Relaxed structures from a DFT study of Ta on Hf's site in HfO2 (P42/nmc)

They can include metastable forms and reference structures, such as a clean host or a free molecule. Learned potentials proposed many of the starting structures, and made any amorphous part.

A periodic cell (Hf19O40Ta, charge +1), relaxed in r2SCAN:
60
Lattice="3.5764 7.1528 -5.2019 3.5764 7.1528 5.2019 7.1528 -3.5764 -5.2019" pbc="T T T"
O 9.853 2.735 -8.088
O 8.028 4.449 -7.524
Hf 6.242 4.457 -6.534
Hf 9.815 4.459 -6.492
O 6.241 2.7 -5.475
O 9.861 2.663 -5.474
O 6.243 6.231 -5.517
O 9.851 6.251 -5.458
O 13.389 9.855 -5.485
O 8.012 0.904 -4.936
O 4.396 4.454 -4.946
O 8.083 4.461 -4.936
O 8.033 8.04 -4.879
O 11.683 8.025 -4.923
Hf 8.046 -0.87 -3.914
Hf 4.495 2.68 -3.898
Hf 8.049 2.682 -3.902
Hf 4.472 6.229 -3.927
Hf 8.048 6.234 -3.911
Hf 11.598 6.257 -3.876
Hf 11.622 9.833 -3.907
Hf 8.048 9.861 -3.925
O 6.278 -0.967 -2.859
O 9.829 2.648 -2.871
O 2.692 2.666 -2.928
O 6.269 2.715 -2.873
O 6.259 6.271 -2.922
O 9.819 6.331 -2.858
O 6.259 9.818 -2.925
O 9.819 9.777 -2.886
O 4.498 0.873 -2.289
O 8.032 0.876 -2.335
O 4.478 4.484 -2.346
O 8.067 4.486 -2.334
O 11.647 8.065 -2.322
O 8.043 11.608 -2.346
O 4.542 8.041 -2.222
O 7.98 8.048 -2.224
Hf 2.686 0.892 -1.302
Hf 6.272 0.872 -1.276
Hf 6.272 4.449 -1.313
Hf 2.704 4.48 -1.331
Hf 9.827 4.489 -1.274
Ta 6.261 8.045 -1.303
Hf 9.857 8.056 -1.29
Hf 6.252 11.642 -1.314
O 6.264 6.327 -0.382
O 6.266 9.763 -0.382
O 2.703 2.706 -0.317
O 6.287 2.657 -0.286
O 9.828 6.262 -0.258
O 0.91 0.897 0.324
O 4.548 4.483 0.256
O 7.989 4.488 0.28
O 4.49 8.047 0.321
O 8.04 8.044 0.32
Hf 4.448 6.253 1.305
Hf 8.077 6.258 1.325
O 6.254 6.274 2.275
O 4.448 8.067 2.915

A periodic cell (Hf19O40Ta, charge -1), relaxed in r2SCAN:
60
Lattice="3.5764 7.1528 -5.2019 3.5764 7.1528 5.2019 7.1528 -3.5764 -5.2019" pbc="T T T"
O 9.75 2.317 -8.395
O 8.092 4.398 -7.584
Hf 6.24 4.463 -6.501
Hf 9.798 4.702 -6.377
O 13.64 9.769 -5.754
O 9.583 2.734 -5.746
O 6.392 2.702 -5.523
O 6.143 6.234 -5.492
O 9.668 6.485 -5.331
O 7.963 0.842 -4.973
O 4.513 4.347 -4.959
O 11.727 8.04 -5.024
O 8.016 4.6 -4.941
O 7.684 8.105 -4.62
Hf 8.078 2.704 -4.059
Hf 4.41 6.216 -4.04
Hf 8.043 -0.863 -3.891
Hf 11.554 6.286 -3.878
Hf 7.981 6.313 -3.751
Hf 11.451 9.781 -3.849
Hf 4.493 2.641 -3.749
O 9.872 3.062 -3.181
O 2.612 2.775 -2.894
O 9.677 9.867 -2.851
O 6.264 -0.822 -2.768
O 6.378 2.748 -2.849
O 6.13 6.217 -2.837
O 9.829 6.24 -2.819
O 6.281 9.723 -2.827
O 8.237 1.058 -2.479
O 4.244 7.741 -2.405
O 11.452 8.049 -2.385
O 7.976 11.714 -2.394
O 4.467 4.366 -2.309
O 8.019 4.606 -2.287
O 4.515 1.148 -2.041
O 7.908 7.843 -1.998
Hf 2.582 4.543 -1.477
Hf 6.476 0.945 -1.41
Hf 9.871 4.392 -1.436
Ta 5.94 8.101 -1.402
Hf 6.238 4.522 -1.309
Hf 6.275 11.333 -1.202
Hf 2.728 0.955 -1.133
Hf 9.727 7.962 -1.145
O 2.693 2.842 -0.253
O 6.171 2.625 -0.225
O 9.842 6.098 -0.213
O 6.307 6.418 -0.217
O 6.569 9.574 -0.165
O 7.963 4.359 0.243
O 4.538 4.643 0.231
O 4.358 8.071 0.223
O 0.998 0.941 0.31
O 8.49 7.99 0.626
Hf 4.412 2.852 1.205
Hf 8.104 6.121 1.255
Hf 4.614 6.342 1.374
O 6.387 6.276 2.38
O 4.576 8.086 2.864

A periodic cell (Hf19O40Ta, charge -1, atomic moments summing to 1.6 μB), relaxed in r2SCAN:
60
Lattice="3.5764 7.1528 -5.2019 3.5764 7.1528 5.2019 7.1528 -3.5764 -5.2019" pbc="T T T"
O 9.764 2.325 -8.361
O 8.073 4.392 -7.59
Hf 6.253 4.481 -6.487
Hf 9.758 4.659 -6.4
O 9.566 2.727 -5.738
O 13.678 9.798 -5.724
O 6.385 2.713 -5.516
O 6.185 6.243 -5.462
O 9.739 6.454 -5.404
O 11.71 8.042 -5.01
O 7.954 0.841 -4.932
O 4.522 4.381 -4.94
O 8.027 4.582 -4.939
O 7.734 8.107 -4.651
Hf 8.071 2.69 -4.033
Hf 4.409 6.267 -4.022
Hf 7.968 10.005 -3.975
Hf 8.036 -0.907 -3.891
Hf 11.583 6.273 -3.879
Hf 4.451 2.652 -3.766
Hf 7.981 6.31 -3.764
Hf 11.452 9.766 -3.837
O 9.874 2.997 -3.154
O 6.356 2.7 -2.871
O 2.603 2.766 -2.851
O 9.839 6.183 -2.859
O 6.253 -0.769 -2.781
O 6.121 6.174 -2.827
O 6.254 9.801 -2.796
O 9.674 9.845 -2.843
O 4.19 7.92 -2.492
O 8.212 1.003 -2.385
O 11.467 8.033 -2.365
O 8.016 11.735 -2.372
O 4.466 4.334 -2.289
O 8.001 4.568 -2.303
O 4.495 1.178 -2.071
O 7.975 7.792 -2.067
Hf 6.411 0.988 -1.408
Hf 9.846 4.411 -1.446
Hf 2.601 4.518 -1.443
Ta 6.024 8.013 -1.415
Hf 6.225 4.527 -1.29
Hf 2.718 0.943 -1.162
Hf 9.745 7.988 -1.155
Hf 6.328 11.439 -1.194
O 6.165 2.657 -0.216
O 2.688 2.816 -0.235
O 9.839 6.116 -0.231
O 6.403 6.299 -0.167
O 6.42 9.688 -0.152
O 1.01 0.945 0.246
O 8.067 4.317 0.238
O 4.484 4.644 0.244
O 4.335 8.069 0.198
O 8.418 8.01 0.571
Hf 8.098 6.115 1.227
Hf 4.627 6.353 1.368
O 6.399 6.31 2.397
O 4.569 8.071 2.836

A periodic cell (Hf19O40Ta, charge -3), relaxed in r2SCAN:
60
Lattice="3.5764 7.1528 -5.2019 3.5764 7.1528 5.2019 7.1528 -3.5764 -5.2019" pbc="T T T"
O 9.891 2.702 -8.195
O 8.053 4.342 -7.491
Hf 9.901 4.452 -6.583
Hf 6.3 4.508 -6.386
O 9.442 2.673 -5.654
O 13.518 9.826 -5.564
O 6.391 2.632 -5.534
O 9.717 6.268 -5.535
O 6.252 6.394 -5.473
O 11.609 8.083 -5.027
O 8.037 0.779 -4.933
O 7.91 4.544 -4.851
O 8.093 8.091 -4.894
O 4.854 4.503 -4.741
Hf 11.823 6.108 -4.229
Hf 8.021 2.673 -4.008
Hf 8.051 -0.914 -3.876
Hf 4.593 6.289 -3.889
Hf 8.132 6.303 -3.853
Hf 4.427 2.722 -3.828
Hf 7.985 9.847 -3.846
Hf 11.604 9.825 -3.822
O 9.831 2.589 -2.996
O 6.257 -1.011 -2.918
O 6.257 2.797 -2.885
O 6.347 6.035 -2.897
O 9.912 6.244 -2.899
O 9.763 9.869 -2.91
O 2.64 2.774 -2.779
O 6.201 9.963 -2.807
O 7.919 0.962 -2.408
O 4.57 7.927 -2.378
O 4.495 0.954 -2.318
O 8.145 4.398 -2.281
O 7.971 8.087 -2.313
O 11.578 8.242 -2.323
O 4.434 4.499 -2.194
O 8.069 11.712 -2.198
Hf 6.318 4.515 -1.369
Hf 9.76 8.042 -1.367
Hf 6.133 11.694 -1.415
Hf 2.714 0.948 -1.318
Hf 2.594 4.46 -1.285
Hf 9.916 4.481 -1.338
Hf 6.248 0.957 -1.228
Ta 6.033 8.24 -0.91
O 6.2 2.742 -0.284
O 9.753 6.241 -0.33
O 2.702 2.651 -0.215
O 6.241 6.273 -0.189
O 6.654 10.13 -0.204
O 0.858 0.944 0.244
O 4.082 7.775 0.214
O 8.027 4.449 0.297
O 8.146 8.073 0.305
O 4.316 4.509 0.384
Hf 8.072 6.254 1.233
Hf 4.609 6.211 1.422
O 6.395 6.178 2.406
O 4.54 7.93 2.834

A periodic cell (Hf19O40Ta, charge -2, atomic moments summing to 0.8 μB), relaxed in r2SCAN:
60
Lattice="3.5764 7.1528 -5.2019 3.5764 7.1528 5.2019 7.1528 -3.5764 -5.2019" pbc="T T T"
O 9.881 2.77 -8.183
O 7.998 4.348 -7.523
Hf 9.848 4.437 -6.613
Hf 6.288 4.518 -6.384
O 9.497 2.685 -5.625
O 9.774 6.265 -5.578
O 13.521 9.815 -5.552
O 6.398 2.653 -5.531
O 6.256 6.378 -5.464
O 11.592 8.049 -4.963
O 8.056 0.804 -4.9
O 7.945 4.554 -4.881
O 8.107 8.093 -4.886
O 4.737 4.485 -4.792
Hf 11.775 6.102 -4.088
Hf 8.036 2.689 -4.003
Hf 8.059 -0.926 -3.882
Hf 4.557 6.282 -3.888
Hf 8.102 6.312 -3.859
Hf 7.973 9.882 -3.858
Hf 4.415 2.699 -3.836
Hf 11.586 9.806 -3.83
O 9.851 2.607 -2.98
O 6.248 -1.032 -2.946
O 6.254 2.792 -2.892
O 6.314 6.047 -2.904
O 9.925 6.3 -2.942
O 9.751 9.755 -2.912
O 2.645 2.787 -2.762
O 6.214 9.982 -2.821
O 7.949 0.943 -2.348
O 4.497 0.957 -2.319
O 8.144 4.429 -2.315
O 4.582 7.996 -2.332
O 7.912 8.025 -2.255
O 11.618 8.217 -2.305
O 4.43 4.497 -2.218
O 8.089 11.659 -2.24
Hf 6.313 4.487 -1.399
Hf 9.767 8.061 -1.37
Hf 6.19 11.703 -1.419
Hf 2.707 0.935 -1.33
Hf 9.883 4.47 -1.299
Hf 6.252 0.965 -1.212
Hf 2.62 4.453 -1.248
Ta 6.135 8.148 -0.907
O 9.788 6.253 -0.351
O 6.235 2.758 -0.27
O 2.704 2.643 -0.214
O 6.264 6.221 -0.202
O 6.469 10.068 -0.187
O 4.127 7.877 0.167
O 0.865 0.925 0.25
O 8.097 4.443 0.278
O 8.18 8.078 0.287
O 4.322 4.528 0.367
Hf 8.07 6.246 1.232
Hf 4.611 6.278 1.377
O 6.367 6.194 2.411
O 4.511 7.994 2.821

A periodic cell (Hf19O40Ta, atomic moments summing to 0.8 μB), relaxed in r2SCAN:
60
Lattice="3.5764 7.1528 -5.2019 3.5764 7.1528 5.2019 7.1528 -3.5764 -5.2019" pbc="T T T"
O 9.823 2.685 -8.094
O 8.055 4.485 -7.518
Hf 6.266 4.456 -6.513
Hf 9.857 4.47 -6.488
O 6.253 2.692 -5.491
O 9.849 2.67 -5.491
O 6.285 6.242 -5.507
O 9.815 6.283 -5.482
O 13.391 9.851 -5.484
O 8.024 0.905 -4.923
O 4.454 4.483 -4.918
O 8.075 4.457 -4.922
O 11.685 8.017 -4.921
O 8.008 8.059 -4.898
Hf 8.066 -0.88 -3.945
Hf 4.457 2.676 -3.931
Hf 8.049 2.68 -3.875
Hf 8.031 6.242 -3.946
Hf 4.483 6.258 -3.877
Hf 11.578 6.265 -3.861
Hf 8.037 9.833 -3.877
Hf 11.625 9.834 -3.921
O 6.311 -0.953 -2.875
O 2.679 2.644 -2.916
O 6.246 2.701 -2.889
O 9.852 2.66 -2.89
O 6.293 6.193 -2.89
O 9.786 6.315 -2.874
O 9.851 9.828 -2.892
O 6.228 9.895 -2.889
O 4.495 0.87 -2.306
O 8.036 0.933 -2.316
O 8.062 4.43 -2.316
O 4.453 4.466 -2.321
O 4.511 7.926 -2.288
O 11.62 8.029 -2.316
O 8.009 8.163 -2.288
O 8.068 11.624 -2.321
Hf 2.684 0.892 -1.308
Hf 6.271 0.906 -1.303
Hf 2.68 4.483 -1.31
Hf 6.249 4.469 -1.311
Hf 9.826 4.455 -1.303
Ta 6.26 8.047 -1.296
Hf 9.817 8.045 -1.287
Hf 6.273 11.623 -1.312
O 2.662 2.695 -0.305
O 6.287 2.663 -0.283
O 9.863 6.232 -0.28
O 6.139 6.292 -0.324
O 6.387 9.8 -0.323
O 0.938 0.88 0.304
O 4.492 4.455 0.284
O 7.991 4.497 0.28
O 8.106 8.003 0.289
O 4.417 8.088 0.29
Hf 8.094 6.25 1.341
Hf 4.489 6.261 1.271
O 6.266 6.293 2.286
O 4.45 8.069 2.897

A periodic cell (Hf19O40Ta, charge -2, atomic moments summing to 0.8 μB), relaxed in r2SCAN:
60
Lattice="3.5764 7.1528 -5.2019 3.5764 7.1528 5.2019 7.1528 -3.5764 -5.2019" pbc="T T T"
O 9.751 2.253 -8.433
O 8.088 4.377 -7.609
Hf 6.255 4.468 -6.484
Hf 9.778 4.719 -6.388
O 9.518 2.731 -5.796
O 13.684 9.784 -5.779
O 6.42 2.686 -5.542
O 6.143 6.248 -5.482
O 9.643 6.498 -5.334
O 4.532 4.341 -4.958
O 7.997 4.6 -4.951
O 11.714 8.06 -5.034
O 7.946 0.775 -4.933
O 7.664 8.107 -4.591
Hf 8.078 2.656 -4.088
Hf 4.394 6.256 -4.074
Hf 11.587 6.27 -3.945
Hf 11.434 9.769 -3.823
Hf 8.063 -0.944 -3.718
Hf 4.459 2.641 -3.72
Hf 7.976 6.308 -3.738
O 9.868 3.077 -3.223
O 6.383 2.736 -2.87
O 9.856 6.203 -2.852
O 6.198 -0.763 -2.757
O 2.581 2.76 -2.843
O 6.086 6.192 -2.832
O 6.363 9.797 -2.775
O 9.655 9.872 -2.839
O 8.264 1.104 -2.463
O 4.134 7.8 -2.528
O 11.434 8.048 -2.378
O 8.006 11.778 -2.391
O 4.456 4.314 -2.28
O 8.006 4.634 -2.283
O 4.518 1.216 -2.012
O 7.924 7.779 -1.992
Hf 9.867 4.406 -1.47
Hf 2.566 4.52 -1.465
Hf 6.486 0.954 -1.418
Ta 5.941 8.105 -1.436
Hf 6.225 4.547 -1.306
Hf 6.297 11.358 -1.193
Hf 2.725 0.976 -1.138
Hf 9.732 7.938 -1.128
O 6.152 2.632 -0.216
O 2.735 2.844 -0.237
O 9.767 6.076 -0.229
O 6.355 6.366 -0.183
O 6.465 9.626 -0.089
O 7.984 4.306 0.229
O 4.51 4.677 0.225
O 4.323 8.042 0.177
O 1 0.975 0.253
O 8.463 8.009 0.63
Hf 4.419 2.872 1.175
Hf 8.093 6.105 1.198
Hf 4.646 6.357 1.394
O 6.427 6.305 2.403
O 4.585 8.06 2.831

A periodic cell (Hf19O40Ta, charge +1), relaxed in HSE06:
60
Lattice="3.5764 7.1528 -5.2019 3.5764 7.1528 5.2019 7.1528 -3.5764 -5.2019" pbc="T T T"
O 9.856 2.741 -8.068
O 8.027 4.448 -7.541
Hf 6.242 4.457 -6.534
Hf 9.82 4.46 -6.492
O 6.242 2.701 -5.457
O 9.859 2.663 -5.456
O 6.243 6.23 -5.496
O 13.389 9.856 -5.468
O 9.849 6.253 -5.44
O 8.012 0.903 -4.954
O 4.393 4.451 -4.964
O 8.085 4.46 -4.954
O 8.031 8.041 -4.899
O 11.688 8.023 -4.941
Hf 8.05 -0.871 -3.912
Hf 4.496 2.678 -3.899
Hf 8.048 2.681 -3.901
Hf 4.476 6.23 -3.925
Hf 8.045 6.234 -3.91
Hf 11.596 6.254 -3.877
Hf 11.624 9.834 -3.905
Hf 8.044 9.862 -3.923
O 9.829 2.647 -2.854
O 2.691 2.664 -2.909
O 6.267 2.717 -2.854
O 6.26 6.271 -2.898
O 6.259 9.82 -2.9
O 9.817 9.772 -2.867
O 6.281 -0.972 -2.842
O 9.816 6.335 -2.842
O 8.032 0.876 -2.351
O 4.476 4.481 -2.365
O 8.067 4.485 -2.351
O 8.046 11.61 -2.365
O 4.499 0.871 -2.309
O 11.648 8.066 -2.339
O 4.561 8.041 -2.236
O 7.96 8.048 -2.237
Hf 2.685 0.892 -1.303
Hf 6.274 0.873 -1.277
Hf 2.703 4.481 -1.332
Hf 6.271 4.453 -1.315
Hf 9.826 4.487 -1.276
Ta 6.261 8.045 -1.305
Hf 9.852 8.055 -1.289
Hf 6.253 11.637 -1.316
O 6.263 6.347 -0.368
O 6.264 9.743 -0.369
O 2.704 2.708 -0.296
O 6.287 2.656 -0.267
O 9.829 6.26 -0.239
O 4.552 4.487 0.237
O 0.914 0.898 0.304
O 7.986 4.491 0.261
O 4.488 8.046 0.294
O 8.04 8.043 0.294
Hf 4.449 6.257 1.305
Hf 8.077 6.261 1.324
O 6.255 6.276 2.293
O 4.446 8.068 2.893

A periodic cell (Hf19O40Ta, net moment 1 μB), relaxed in HSE06:
60
Lattice="3.5764 7.1528 -5.2019 3.5764 7.1528 5.2019 7.1528 -3.5764 -5.2019" pbc="T T T"
O 9.822 2.686 -8.074
O 8.055 4.487 -7.536
Hf 6.268 4.457 -6.51
Hf 9.859 4.469 -6.487
O 6.249 2.693 -5.473
O 9.85 2.668 -5.473
O 6.284 6.244 -5.486
O 9.814 6.283 -5.465
O 13.391 9.852 -5.466
O 8.023 0.905 -4.938
O 4.456 4.486 -4.938
O 8.076 4.457 -4.939
O 11.682 8.016 -4.937
O 8.01 8.059 -4.92
Hf 8.065 -0.883 -3.949
Hf 4.455 2.675 -3.939
Hf 8.049 2.682 -3.875
Hf 8.032 6.244 -3.948
Hf 4.481 6.259 -3.874
Hf 11.587 6.266 -3.863
Hf 8.039 9.829 -3.876
Hf 11.624 9.833 -3.925
O 6.308 -0.948 -2.856
O 2.683 2.645 -2.893
O 6.243 2.702 -2.873
O 9.855 2.659 -2.872
O 6.296 6.196 -2.87
O 9.789 6.31 -2.856
O 9.85 9.829 -2.872
O 6.225 9.892 -2.869
O 4.497 0.866 -2.327
O 8.036 0.931 -2.336
O 8.064 4.43 -2.335
O 4.456 4.466 -2.34
O 4.519 7.933 -2.304
O 11.619 8.027 -2.333
O 8.003 8.155 -2.304
O 8.067 11.624 -2.341
Hf 2.686 0.894 -1.307
Hf 6.271 0.91 -1.299
Hf 2.678 4.481 -1.311
Hf 6.253 4.472 -1.307
Hf 9.826 4.454 -1.299
Ta 6.261 8.045 -1.293
Hf 9.815 8.044 -1.286
Hf 6.268 11.62 -1.305
O 2.662 2.695 -0.283
O 6.287 2.664 -0.265
O 9.864 6.231 -0.262
O 6.143 6.298 -0.309
O 6.382 9.792 -0.311
O 0.937 0.878 0.282
O 4.49 4.451 0.265
O 7.994 4.499 0.266
O 8.102 8 0.268
O 4.421 8.093 0.268
Hf 4.488 6.264 1.26
Hf 8.086 6.25 1.338
O 6.26 6.292 2.31
O 4.449 8.071 2.875

A periodic cell (Hf19O40Ta, charge -1, net moment 2 μB), relaxed in HSE06:
60
Lattice="3.5764 7.1528 -5.2019 3.5764 7.1528 5.2019 7.1528 -3.5764 -5.2019" pbc="T T T"
O 9.769 2.336 -8.345
O 8.079 4.393 -7.605
Hf 6.254 4.482 -6.482
Hf 9.771 4.656 -6.401
O 9.574 2.73 -5.723
O 13.668 9.793 -5.71
O 6.38 2.714 -5.502
O 6.187 6.244 -5.442
O 9.754 6.445 -5.391
O 4.52 4.377 -4.954
O 8.028 4.588 -4.957
O 11.711 8.048 -5.016
O 7.96 0.845 -4.946
O 7.752 8.106 -4.677
Hf 8.071 2.697 -4.033
Hf 4.412 6.27 -4.021
Hf 7.97 9.997 -3.971
Hf 8.04 -0.906 -3.893
Hf 11.589 6.268 -3.883
Hf 4.447 2.65 -3.765
Hf 7.978 6.315 -3.761
Hf 11.458 9.772 -3.834
O 9.873 2.981 -3.136
O 6.356 2.7 -2.856
O 9.84 6.179 -2.851
O 6.253 -0.769 -2.776
O 2.603 2.76 -2.83
O 6.118 6.192 -2.805
O 6.257 9.789 -2.782
O 9.684 9.849 -2.827
O 4.217 7.937 -2.498
O 8.206 0.992 -2.397
O 11.467 8.032 -2.378
O 8.015 11.735 -2.385
O 4.466 4.337 -2.301
O 7.999 4.561 -2.322
O 4.496 1.166 -2.089
O 7.966 7.803 -2.086
Hf 6.411 0.987 -1.406
Hf 9.843 4.412 -1.446
Hf 2.602 4.519 -1.436
Ta 6.027 8.012 -1.412
Hf 6.225 4.528 -1.295
Hf 2.717 0.941 -1.165
Hf 9.744 7.995 -1.158
Hf 6.324 11.433 -1.194
O 6.167 2.662 -0.202
O 2.685 2.813 -0.219
O 9.839 6.123 -0.222
O 6.391 6.307 -0.159
O 6.391 9.683 -0.138
O 0.998 0.945 0.231
O 8.067 4.326 0.221
O 4.476 4.633 0.233
O 4.343 8.064 0.184
O 8.396 8.012 0.55
Hf 8.098 6.119 1.223
Hf 4.625 6.352 1.368
O 6.394 6.301 2.413
O 4.567 8.064 2.823

A periodic cell (Hf19O40Ta, charge -2, net moment 1 μB), relaxed in HSE06:
60
Lattice="3.5764 7.1528 -5.2019 3.5764 7.1528 5.2019 7.1528 -3.5764 -5.2019" pbc="T T T"
O 9.881 2.772 -8.165
O 7.996 4.356 -7.541
Hf 9.854 4.443 -6.617
Hf 6.286 4.519 -6.379
O 9.504 2.69 -5.612
O 9.79 6.266 -5.553
O 6.385 2.649 -5.512
O 13.516 9.814 -5.536
O 6.261 6.379 -5.443
O 11.597 8.049 -4.979
O 8.052 0.801 -4.917
O 7.953 4.556 -4.9
O 8.109 8.091 -4.903
O 4.731 4.48 -4.807
Hf 11.774 6.099 -4.081
Hf 8.037 2.688 -4.003
Hf 8.057 -0.925 -3.88
Hf 4.554 6.28 -3.887
Hf 8.105 6.312 -3.857
Hf 7.976 9.88 -3.855
Hf 4.409 2.692 -3.837
Hf 11.587 9.809 -3.832
O 9.856 2.612 -2.967
O 6.246 -1.019 -2.93
O 6.251 2.787 -2.878
O 6.313 6.052 -2.89
O 9.924 6.295 -2.92
O 9.754 9.76 -2.895
O 6.215 9.979 -2.81
O 2.641 2.777 -2.748
O 7.948 0.944 -2.37
O 4.499 0.953 -2.329
O 8.141 4.429 -2.333
O 4.595 8.001 -2.344
O 7.912 8.029 -2.276
O 11.622 8.215 -2.318
O 8.088 11.664 -2.259
O 4.426 4.496 -2.24
Hf 6.309 4.482 -1.404
Hf 9.767 8.06 -1.374
Hf 6.185 11.702 -1.424
Hf 2.709 0.931 -1.33
Hf 9.877 4.472 -1.295
Hf 6.255 0.96 -1.213
Hf 2.622 4.453 -1.243
Ta 6.14 8.141 -0.911
O 6.236 2.753 -0.252
O 9.784 6.255 -0.328
O 2.704 2.639 -0.199
O 6.261 6.223 -0.194
O 6.449 10.057 -0.184
O 0.863 0.925 0.236
O 4.151 7.88 0.152
O 8.096 4.448 0.258
O 8.156 8.076 0.262
O 4.325 4.53 0.351
Hf 8.065 6.25 1.234
Hf 4.622 6.278 1.383
O 6.369 6.206 2.434
O 4.508 7.996 2.815

A periodic cell (Hf19O40Ta, charge -3), relaxed in HSE06:
60
Lattice="3.5764 7.1528 -5.2019 3.5764 7.1528 5.2019 7.1528 -3.5764 -5.2019" pbc="T T T"
O 9.89 2.711 -8.179
O 8.052 4.357 -7.514
Hf 9.904 4.461 -6.587
Hf 6.3 4.505 -6.384
O 9.439 2.679 -5.649
O 6.378 2.626 -5.514
O 9.732 6.27 -5.514
O 6.257 6.394 -5.46
O 13.527 9.822 -5.549
O 11.613 8.088 -5.036
O 8.037 0.777 -4.943
O 7.918 4.546 -4.869
O 8.098 8.091 -4.912
O 4.852 4.497 -4.75
Hf 11.825 6.099 -4.238
Hf 8.022 2.674 -4.009
Hf 8.057 -0.915 -3.868
Hf 4.585 6.287 -3.893
Hf 8.129 6.306 -3.854
Hf 4.427 2.71 -3.827
Hf 7.99 9.846 -3.847
Hf 11.603 9.83 -3.821
O 9.833 2.593 -2.982
O 6.257 -1.003 -2.906
O 6.257 2.788 -2.863
O 6.343 6.036 -2.89
O 9.913 6.246 -2.882
O 9.767 9.87 -2.889
O 2.637 2.769 -2.766
O 6.208 9.954 -2.793
O 7.923 0.959 -2.425
O 4.583 7.934 -2.38
O 4.498 0.949 -2.332
O 8.141 4.399 -2.302
O 7.965 8.084 -2.33
O 11.581 8.237 -2.334
O 4.432 4.495 -2.212
O 8.068 11.707 -2.213
Hf 6.314 4.511 -1.372
Hf 9.759 8.039 -1.37
Hf 6.127 11.691 -1.418
Hf 2.713 0.945 -1.325
Hf 2.599 4.46 -1.277
Hf 9.907 4.481 -1.333
Hf 6.252 0.957 -1.228
Ta 6.026 8.245 -0.895
O 6.202 2.74 -0.261
O 9.751 6.244 -0.312
O 2.701 2.647 -0.201
O 6.237 6.275 -0.185
O 6.641 10.127 -0.197
O 0.858 0.945 0.234
O 4.097 7.771 0.198
O 8.036 4.453 0.273
O 8.12 8.07 0.278
O 4.312 4.512 0.37
Hf 8.068 6.255 1.234
Hf 4.617 6.216 1.423
O 6.392 6.188 2.424
O 4.532 7.94 2.825

A periodic cell (Hf19O40Ta, charge -1), relaxed in HSE06:
60
Lattice="3.5764 7.1528 -5.2019 3.5764 7.1528 5.2019 7.1528 -3.5764 -5.2019" pbc="T T T"
O 9.754 2.325 -8.379
O 8.097 4.395 -7.598
Hf 6.241 4.466 -6.497
Hf 9.805 4.713 -6.378
O 9.594 2.739 -5.733
O 13.628 9.764 -5.738
O 6.388 2.705 -5.506
O 6.15 6.236 -5.471
O 9.683 6.486 -5.318
O 7.968 0.841 -4.989
O 4.508 4.344 -4.978
O 8.02 4.604 -4.957
O 11.73 8.041 -5.028
O 7.695 8.106 -4.639
Hf 8.08 2.703 -4.061
Hf 4.411 6.218 -4.042
Hf 7.996 10.004 -3.995
Hf 8.04 -0.862 -3.896
Hf 11.551 6.284 -3.873
Hf 11.456 9.788 -3.845
Hf 4.489 2.642 -3.749
Hf 7.98 6.315 -3.747
O 9.872 3.053 -3.168
O 2.609 2.771 -2.876
O 6.261 -0.818 -2.763
O 6.38 2.741 -2.832
O 6.127 6.223 -2.816
O 9.828 6.241 -2.802
O 6.284 9.714 -2.82
O 9.685 9.867 -2.831
O 8.231 1.041 -2.49
O 4.254 7.76 -2.417
O 11.453 8.05 -2.398
O 7.974 11.714 -2.405
O 4.468 4.37 -2.325
O 8.017 4.601 -2.304
O 4.518 1.141 -2.059
O 7.895 7.857 -2.01
Hf 2.583 4.542 -1.475
Hf 6.476 0.946 -1.41
Hf 9.865 4.388 -1.436
Ta 5.932 8.105 -1.403
Hf 6.237 4.53 -1.311
Hf 6.271 11.319 -1.203
Hf 2.727 0.953 -1.137
Hf 9.722 7.968 -1.15
O 6.172 2.621 -0.209
O 2.695 2.839 -0.237
O 9.838 6.097 -0.202
O 6.307 6.429 -0.204
O 6.555 9.56 -0.156
O 7.961 4.367 0.224
O 4.539 4.637 0.214
O 4.363 8.065 0.211
O 0.993 0.943 0.29
O 8.491 7.99 0.615
Hf 8.099 6.124 1.252
Hf 4.615 6.333 1.378
O 6.384 6.273 2.398
O 4.574 8.084 2.847

A periodic cell (Hf19O40Ta, charge -2, net moment 1 μB), relaxed in HSE06:
60
Lattice="3.5764 7.1528 -5.2019 3.5764 7.1528 5.2019 7.1528 -3.5764 -5.2019" pbc="T T T"
O 9.753 2.257 -8.419
O 8.096 4.378 -7.622
Hf 6.255 4.469 -6.482
Hf 9.789 4.73 -6.388
O 9.528 2.738 -5.784
O 13.673 9.778 -5.767
O 6.416 2.687 -5.527
O 6.145 6.248 -5.464
O 9.656 6.499 -5.317
O 7.95 0.771 -4.95
O 4.528 4.336 -4.975
O 8 4.605 -4.966
O 11.716 8.066 -5.04
O 7.673 8.11 -4.608
Hf 8.079 2.655 -4.091
Hf 4.396 6.261 -4.077
Hf 11.587 6.271 -3.943
Hf 11.437 9.778 -3.82
Hf 8.066 -0.941 -3.716
Hf 4.457 2.643 -3.716
Hf 7.977 6.313 -3.733
O 9.87 3.068 -3.21
O 6.386 2.733 -2.854
O 6.198 -0.761 -2.755
O 2.577 2.756 -2.826
O 6.083 6.204 -2.812
O 9.859 6.205 -2.837
O 6.366 9.783 -2.773
O 9.661 9.877 -2.823
O 8.262 1.086 -2.481
O 4.147 7.812 -2.538
O 11.433 8.051 -2.393
O 8 11.774 -2.4
O 4.455 4.319 -2.296
O 8.004 4.628 -2.302
O 4.521 1.208 -2.024
O 7.908 7.787 -2.001
Hf 9.865 4.405 -1.473
Hf 2.566 4.521 -1.463
Hf 6.49 0.952 -1.42
Ta 5.933 8.111 -1.433
Hf 6.225 4.549 -1.311
Hf 6.292 11.345 -1.192
Hf 2.725 0.974 -1.136
Hf 9.73 7.939 -1.129
O 6.152 2.627 -0.204
O 2.738 2.845 -0.225
O 9.761 6.076 -0.221
O 6.353 6.377 -0.175
O 6.448 9.615 -0.075
O 0.995 0.981 0.238
O 7.975 4.311 0.209
O 4.513 4.672 0.209
O 4.329 8.035 0.173
O 8.454 8.01 0.616
Hf 4.425 2.873 1.173
Hf 8.087 6.104 1.194
Hf 4.647 6.346 1.4
O 6.424 6.298 2.421
O 4.587 8.056 2.817
